Relaxed structures: C6HBr2N3O6

In C6HBr2N3O6, every Br atom was replaced by F, Cl or I. Each began in the structure of C6HBr2N3O6, and the atoms and the lattice relaxed within its symmetry.

C6HBr2N3O6 (C2), relaxed in HSE06+D3 (VASP):
{"group": "C2", "cell": {"a": 10.262, "b": 8.083, "c": 6.35, "beta": 98.57}, "sites": [["Br", "4c", 0.1677, 0.9988, 0.1928], ["C", "2b", 0, 0.044, 0.5], ["C", "2b", 0, 0.3817, 0.5], ["C", "4c", 0.0676, 0.2969, 0.3619], ["C", "4c", 0.0706, 0.124, 0.3594], ["H", "2b", 0, 0.5154, 0.5], ["N", "2b", 0, 0.8618, 0.5], ["N", "4c", 0.1336, 0.3987, 0.2198], ["O", "4c", 0.0816, 0.7934, 0.6298], ["O", "4c", 0.1474, 0.3408, 0.0467], ["O", "4c", 0.1685, 0.5369, 0.2814]]}

C6HF2N3O6 (C2), relaxed in rVV10 (our DFT code):
{"group": "C2", "cell": {"a": 9.409, "b": 7.967, "c": 5.956, "beta": 97.64}, "sites": [["C", "2b", 0, 0.0354, 0.5], ["C", "2b", 0, 0.3837, 0.5], ["C", "4c", 0.0715, 0.1212, 0.3442], ["C", "4c", 0.0739, 0.2972, 0.3495], ["F", "4c", 0.14, 0.0323, 0.2025], ["H", "2b", 0, 0.5201, 0.5], ["N", "2b", 0, 0.8497, 0.5], ["N", "4c", 0.1497, 0.3961, 0.1936], ["O", "4c", 0.0611, 0.7791, 0.6713], ["O", "4c", 0.1633, 0.3333, 0.0074], ["O", "4c", 0.1933, 0.5374, 0.2592]]}

C6HF2N3O6 (C2), relaxed in r2SCAN+D3(BJ) (our DFT code):
{"group": "C2", "cell": {"a": 9.296, "b": 7.969, "c": 6.065, "beta": 97.09}, "sites": [["C", "2b", 0, 0.0366, 0.5], ["C", "2b", 0, 0.3824, 0.5], ["C", "4c", 0.07, 0.1216, 0.3443], ["C", "4c", 0.0726, 0.2965, 0.3499], ["F", "4c", 0.1367, 0.0339, 0.2049], ["H", "2b", 0, 0.518, 0.5], ["N", "2b", 0, 0.8524, 0.5], ["N", "4c", 0.1474, 0.3947, 0.1955], ["O", "4c", 0.062, 0.7831, 0.664], ["O", "4c", 0.1618, 0.3318, 0.0163], ["O", "4c", 0.1891, 0.5346, 0.257]]}

C6HF2N3O6 (C2), relaxed in r2SCAN+rVV10 (our DFT code):
{"group": "C2", "cell": {"a": 9.177, "b": 7.931, "c": 6.016, "beta": 97.41}, "sites": [["C", "2b", 0, 0.0359, 0.5], ["C", "2b", 0, 0.3832, 0.5], ["C", "4c", 0.0703, 0.1211, 0.3428], ["C", "4c", 0.0731, 0.2969, 0.3488], ["F", "4c", 0.1372, 0.0329, 0.2021], ["H", "2b", 0, 0.5195, 0.5], ["N", "2b", 0, 0.851, 0.5], ["N", "4c", 0.1479, 0.3956, 0.1928], ["O", "4c", 0.0627, 0.7812, 0.666], ["O", "4c", 0.1626, 0.3317, 0.0126], ["O", "4c", 0.1894, 0.5368, 0.2539]]}

C6HCl2N3O6 (C2), relaxed in rVV10 (our DFT code):
{"group": "C2", "cell": {"a": 9.922, "b": 7.977, "c": 6.129, "beta": 100.38}, "sites": [["C", "2b", 0, 0.0397, 0.5], ["C", "2b", 0, 0.3846, 0.5], ["C", "4c", 0.0699, 0.2983, 0.358], ["C", "4c", 0.0721, 0.1215, 0.355], ["Cl", "4c", 0.1622, 0.0039, 0.1961], ["H", "2b", 0, 0.5209, 0.5], ["N", "2b", 0, 0.8531, 0.5], ["N", "4c", 0.1377, 0.4013, 0.2095], ["O", "4c", 0.0846, 0.7826, 0.6434], ["O", "4c", 0.152, 0.3393, 0.0291], ["O", "4c", 0.1741, 0.545, 0.272]]}

C6HCl2N3O6 (C2), relaxed in r2SCAN+D3(BJ) (our DFT code):
{"group": "C2", "cell": {"a": 9.89, "b": 7.986, "c": 6.182, "beta": 99.92}, "sites": [["C", "2b", 0, 0.0408, 0.5], ["C", "2b", 0, 0.3832, 0.5], ["C", "4c", 0.0695, 0.2975, 0.3591], ["C", "4c", 0.0719, 0.1221, 0.3561], ["Cl", "4c", 0.1612, 0.0052, 0.1995], ["H", "2b", 0, 0.5185, 0.5], ["N", "2b", 0, 0.8558, 0.5], ["N", "4c", 0.1365, 0.3999, 0.2117], ["O", "4c", 0.0857, 0.7868, 0.6356], ["O", "4c", 0.1507, 0.339, 0.0356], ["O", "4c", 0.1714, 0.5414, 0.2727]]}

C6HCl2N3O6 (C2), relaxed in r2SCAN+rVV10 (our DFT code):
{"group": "C2", "cell": {"a": 9.82, "b": 7.947, "c": 6.13, "beta": 100.52}, "sites": [["C", "2b", 0, 0.0402, 0.5], ["C", "2b", 0, 0.3841, 0.5], ["C", "4c", 0.0698, 0.298, 0.3586], ["C", "4c", 0.0721, 0.1217, 0.3555], ["Cl", "4c", 0.1618, 0.0039, 0.1988], ["H", "2b", 0, 0.5201, 0.5], ["N", "2b", 0, 0.8545, 0.5], ["N", "4c", 0.1365, 0.4007, 0.2101], ["O", "4c", 0.0867, 0.7851, 0.638], ["O", "4c", 0.1508, 0.3386, 0.0332], ["O", "4c", 0.1711, 0.5435, 0.2706]]}

C6HI2N3O6 (C2), relaxed in rVV10 (our DFT code):
{"group": "C2", "cell": {"a": 10.336, "b": 8.191, "c": 6.43, "beta": 100.61}, "sites": [["C", "2b", 0, 0.0472, 0.5], ["C", "2b", 0, 0.3837, 0.5], ["C", "4c", 0.0647, 0.2982, 0.3625], ["C", "4c", 0.0682, 0.1259, 0.3592], ["H", "2b", 0, 0.5166, 0.5], ["I", "4c", 0.1788, 0.9881, 0.1755], ["N", "2b", 0, 0.8644, 0.5], ["N", "4c", 0.1296, 0.3996, 0.2231], ["O", "4c", 0.0844, 0.7954, 0.6322], ["O", "4c", 0.1438, 0.339, 0.05], ["O", "4c", 0.1658, 0.5388, 0.2832]]}

C6HI2N3O6 (C2), relaxed in r2SCAN+D3(BJ) (our DFT code):
{"group": "C2", "cell": {"a": 10.353, "b": 8.255, "c": 6.474, "beta": 99.69}, "sites": [["C", "2b", 0, 0.049, 0.5], ["C", "2b", 0, 0.3806, 0.5], ["C", "4c", 0.065, 0.2966, 0.3638], ["C", "4c", 0.0688, 0.1267, 0.3608], ["H", "2b", 0, 0.5116, 0.5], ["I", "4c", 0.1786, 0.991, 0.1808], ["N", "2b", 0, 0.869, 0.5], ["N", "4c", 0.1287, 0.3972, 0.2243], ["O", "4c", 0.084, 0.802, 0.6251], ["O", "4c", 0.1422, 0.339, 0.0546], ["O", "4c", 0.1627, 0.5334, 0.283]]}

C6HI2N3O6 (C2), relaxed in r2SCAN+rVV10 (our DFT code):
{"group": "C2", "cell": {"a": 10.279, "b": 8.214, "c": 6.406, "beta": 100.4}, "sites": [["C", "2b", 0, 0.0484, 0.5], ["C", "2b", 0, 0.3817, 0.5], ["C", "4c", 0.065, 0.2971, 0.363], ["C", "4c", 0.0689, 0.1264, 0.3601], ["H", "2b", 0, 0.5135, 0.5], ["I", "4c", 0.1792, 0.9899, 0.1798], ["N", "2b", 0, 0.8677, 0.5], ["N", "4c", 0.1286, 0.3979, 0.2225], ["O", "4c", 0.0856, 0.8003, 0.6268], ["O", "4c", 0.1426, 0.3383, 0.0519], ["O", "4c", 0.1622, 0.5354, 0.2808]]}
